Relaxed structures: CaCO3

In CaCO3, a fraction x of the Ca atoms was replaced by Sr. Every composition used one cell of 10 atoms with 2 of these sites, and the atoms and the lattice relaxed.

CaCO3 (R-3c), relaxed in HSE06 (VASP):
{"group": "R-3c", "cell": {"a": 5.017, "c": 17.13}, "sites": [["C", "6a", 0, 0, 0.25], ["Ca", "6b", 0, 0, 0], ["O", "18e", 0, 0.2561, 0.25]]}

CaCO3 (R-3c), relaxed in BLYP (Quantum ESPRESSO):
{"group": "R-3c", "cell": {"a": 5.08, "c": 17.43}, "sites": [["C", "6a", 0, 0, 0.25], ["Ca", "6b", 0, 0, 0], ["O", "18e", 0, 0.2565, 0.25]]}

CaCO3 (R-3c), relaxed in SCAN+rVV10 (VASP):
{"group": "R-3c", "cell": {"a": 5.009, "c": 16.778}, "sites": [["C", "6a", 0, 0, 0.25], ["Ca", "6b", 0, 0, 0], ["O", "18e", 0, 0.257, 0.25]]}

SrCaC2O6 (R-3), relaxed in HSE06 (VASP):
{"group": "R-3", "cell": {"a": 5.119, "c": 17.754}, "sites": [["C", "6c", 0, 0, 0.2532], ["Ca", "3a", 0, 0, 0], ["O", "18f", 0.0252, 0.7625, 0.7473], ["Sr", "3b", 0, 0, 0.5]]}

SrCaC2O6 (R-3), relaxed in r2SCAN (VASP):
{"group": "R-3", "cell": {"a": 5.126, "c": 17.569}, "sites": [["C", "6c", 0, 0, 0.253], ["Ca", "3a", 0, 0, 0], ["O", "18f", 0.0279, 0.7631, 0.7476], ["Sr", "3b", 0, 0, 0.5]]}

SrCaC2O6 (R-3), relaxed in BLYP (Quantum ESPRESSO):
{"group": "R-3", "cell": {"a": 5.188, "c": 18.078}, "sites": [["C", "6c", 0, 0, 0.2535], ["Ca", "3a", 0, 0, 0], ["O", "18f", 0.0251, 0.7622, 0.7471], ["Sr", "3b", 0, 0, 0.5]]}

SrCaC2O6 (R-3), relaxed in SCAN+rVV10 (VASP):
{"group": "R-3", "cell": {"a": 5.113, "c": 17.368}, "sites": [["C", "6c", 0, 0, 0.2528], ["Ca", "3a", 0, 0, 0], ["O", "18f", 0.0283, 0.7636, 0.7477], ["Sr", "3b", 0, 0, 0.5]]}

SrCO3 (R-3c), relaxed in HSE06 (VASP):
{"group": "R-3c", "cell": {"a": 5.217, "c": 18.52}, "sites": [["C", "6a", 0, 0, 0.25], ["O", "18e", 0, 0.2465, 0.75], ["Sr", "6b", 0, 0, 0]]}

SrCO3 (R-3c), relaxed in BLYP (Quantum ESPRESSO):
{"group": "R-3c", "cell": {"a": 5.292, "c": 18.849}, "sites": [["C", "6a", 0, 0, 0.25], ["O", "18e", 0, 0.2465, 0.75], ["Sr", "6b", 0, 0, 0]]}

SrCO3 (R-3c), relaxed in SCAN+rVV10 (VASP):
{"group": "R-3c", "cell": {"a": 5.206, "c": 18.17}, "sites": [["C", "6a", 0, 0, 0.25], ["O", "18e", 0, 0.2475, 0.25], ["Sr", "6b", 0, 0, 0]]}
